Relaxed structures: RuSi

The crystal structure of RuSi was changed from P213 to wurtzite or CsCl type. The composition was held, and the atoms and the lattice relaxed within each structure's symmetry.

RuSi (P63/mmc), unstable to distortion according to a learned potential, relaxed in PBE (GPAW):
{"group": "P6_3/mmc", "cell": {"a": 4.07, "c": 4.784}, "sites": [["Ru", "2d", "1/3", "2/3", 0.75], ["Si", "2c", "1/3", "2/3", 0.25]]}
